Computed properties of Cr5Pb (Cmmm)

Cr5Pb was built from V5Si (Cmmm) by replacing Si by Pb, then replacing V by Cr.

The geometry is from PBEsol (420 eV cutoff) under symmetry constraints. Values from the machine-learned potential MACE-MPA-0 follow a separate relaxation.

Computing times, on virtual CPUs of a shared AMD EPYC server
Method | k-points | One run
PBEsol | 10×10×12 | 2.1 min on 1 CPU
r2SCAN | 10×10×12 | 67 s on 2 CPUs
MACE-MPA-0 | n/a | under 1 s on 1 CPU
PBEsol+DMFT (w2dynamics) | 12×8×8 | not given
One run is the wall time to compute the 6-atom cell from scratch, at fixed geometry with those k-points, plus any analysis of its bands, orbitals and charges, which differs between methods. DMFT's k-points and times are for primitive cells, which can have fewer atoms, and one run covers its bands and all the iterations of its loop.

Bulk Cr5Pb was computed with parallel spins. At its relaxed geometry under PBEsol, one antiparallel start ends about 40 meV per magnetic atom higher, and no other order was tried.

data_Cr5Pb
_symmetry_space_group_name_H-M 'Cmmm'
_symmetry_Int_Tables_number 65
_cell_length_a 4.275
_cell_length_b 12.485
_cell_length_c 3.023
_cell_angle_alpha 90
_cell_angle_beta 90
_cell_angle_gamma 90
loop_
_atom_site_label
_atom_site_fract_x
_atom_site_fract_y
_atom_site_fract_z
Pb1 0 0.5 0.5
Cr1 0 0 0
Cr2 0 0.3172 0
Cr3 0 0.1698 0.5

Property | Method and value
Formation energy (eV/atom) | MACE-MPA-0 gives 0.513
Volume per atom (Å³) | MACE-MPA-0 gives 14.02
Bulk modulus (GPa) | MACE-MPA-0 gives 126

The hybrid HSE06 in a DFT program has no result, as its electronic state failed the program's own checks. Dynamical mean-field theory (PBEsol+DMFT in w2dynamics; U = 4.5 eV and J = 0.7 eV on Cr d) describes the paramagnet at 600 K. Such results depend on U and J. The paramagnet is a metal whose quasiparticles are damped, so its mass enhancement is rough. It has a mass enhancement of 1.8 and unscreened d moments of up to 1.1 μB.

At 0 K, PBEsol finds no imaginary vibration at the zone centre. In PBEsol it is unstable against its elements.